Relaxed structures: Mn3Ga2Al

In Mn3Ga2Al, a fraction x of the Ga atoms was replaced by In. Every composition used one cell of 12 atoms with 4 of these sites, and the atoms and the lattice relaxed.

Mn3Ga2Al (P2/m), spin-polarized, relaxed in r2SCAN (VASP):
{"group": "P2/m", "cell": {"a": 3.808, "b": 3.732, "c": 6.012, "beta": 108.46}, "sites": [["Al", "1e", 0.5, 0.5, 0], ["Ga", "2n", 0.1651, 0.5, 0.3303], ["Mn", "1a", 0, 0, 0], ["Mn", "2m", 0.3334, 0, 0.6667]]}

Mn3Ga2Al (P2/m), spin-polarized, relaxed in PBEsol (VASP):
{"group": "P2/m", "cell": {"a": 3.794, "b": 3.53, "c": 6.014, "beta": 108.36}, "sites": [["Al", "1e", 0.5, 0.5, 0], ["Ga", "2n", 0.165, 0.5, 0.3298], ["Mn", "1a", 0, 0, 0], ["Mn", "2m", 0.3325, 0, 0.6651]]}

Mn3InGaAl (Pm), spin-polarized, relaxed in r2SCAN (VASP):
{"group": "Pm", "cell": {"a": 3.995, "b": 3.864, "c": 6.33, "beta": 108.31}, "sites": [["Al", "1b", 0.4954, 0.5, 0.9907], ["Ga", "1b", 0.8398, 0.5, 0.6795], ["In", "1b", 0.1662, 0.5, 0.3325], ["Mn", "1a", 0.3388, 0, 0.6777], ["Mn", "1a", 0.6651, 0, 0.3304], ["Mn", "1a", 0.9947, 0, 0.9892]]}

Mn3InGaAl (started in Pm), spin-polarized, relaxed in PBEsol (VASP):
{"group": "Amm2", "cell": {"a": 3.677, "b": 3.903, "c": 11.677}, "sites": [["Al", "2b", 0.5, 0, 0.4957], ["Ga", "2b", 0.5, 0, 0.8388], ["In", "2b", 0.5, 0, 0.1659], ["Mn", "2a", 0, 0, 0.3386], ["Mn", "2a", 0, 0, 0.6672], ["Mn", "2a", 0, 0, 0.9939]]}

Mn6In3GaAl2 (Cm), spin-polarized, relaxed in PBEsol (VASP):
{"group": "Cm", "cell": {"a": 7.936, "b": 7.451, "c": 6.231, "beta": 108.53}, "sites": [["Al", "2a", 0.0024, 0.5, 0.995], ["Al", "2a", 0.4956, 0.5, 0.9968], ["Ga", "2a", 0.1682, 0.5, 0.6759], ["In", "2a", 0.1697, 0, 0.6758], ["In", "2a", 0.3319, 0.5, 0.3347], ["In", "2a", 0.3321, 0, 0.3242], ["Mn", "4b", 0.0812, 0.2541, 0.3259], ["Mn", "4b", 0.2486, 0.2594, 0.9937], ["Mn", "4b", 0.4203, 0.2492, 0.6792]]}

Mn3In2Al (P2/m), spin-polarized, relaxed in r2SCAN (VASP):
{"group": "P2/m", "cell": {"a": 4.132, "b": 3.949, "c": 6.56, "beta": 108.36}, "sites": [["Al", "1e", 0.5, 0.5, 0], ["In", "2n", 0.1635, 0.5, 0.3266], ["Mn", "1a", 0, 0, 0], ["Mn", "2m", 0.3417, 0, 0.6846]]}

Mn3In2Al (P2/m), spin-polarized, relaxed in PBEsol (VASP):
{"group": "P2/m", "cell": {"a": 4.021, "b": 3.762, "c": 6.33, "beta": 108.51}, "sites": [["Al", "1e", 0.5, 0.5, 0], ["In", "2n", 0.1636, 0.5, 0.3269], ["Mn", "1a", 0, 0, 0], ["Mn", "2m", 0.3407, 0, 0.6818]]}
